Relaxed structures: Cu2O

One point defect at a time was put into Cu2O: O vacancy; Cu vacancy; F interstitial. The perfect cell has 24 atoms. Its lattice was held, and the atoms relaxed.

A neutral O vacancy in Cu2O (Pn-3m), 24-atom cell, relaxed in PBEsol (Quantum ESPRESSO):
{"group": "I-43m", "cell": {"a": 8.441}, "sites": [["Cu", "8c", 0.1028, 0.1028, 0.8972], ["Cu", "24g", 0.1242, 0.3705, 0.6295], ["O", "6b", 0, 0, 0.5], ["O", "8c", 0.2362, 0.2362, 0.7638]]}

A neutral Cu vacancy in Cu2O (Pn-3m), 24-atom cell, relaxed in PBEsol (Quantum ESPRESSO):
{"group": "R-3m", "cell": {"a": 11.937, "c": 7.31}, "sites": [["Cu", "9e", 0, 0.5, 0], ["Cu", "18f", 0, 0.2574, 0], ["Cu", "18h", 0.0803, 0.1607, 0.6795], ["O", "6c", 0, 0, 0.222], ["O", "18h", 0.0058, 0.5029, 0.2536]]}

A neutral F interstitial in Cu2O (Pn-3m), 24-atom cell, relaxed in PBEsol (Quantum ESPRESSO):
{"group": "I-42m", "cell": {"a": 8.441, "c": 8.441}, "sites": [["Cu", "8i", 0.1281, 0.1281, 0.6712], ["Cu", "8i", 0.1363, 0.1363, 0.1071], ["Cu", "16j", 0.1226, 0.3679, 0.3732], ["F", "2b", 0, 0, 0.5], ["O", "4d", 0, 0.5, 0.25], ["O", "4e", 0, 0, 0.1996], ["O", "8i", 0.2305, 0.2305, 0.5041]]}
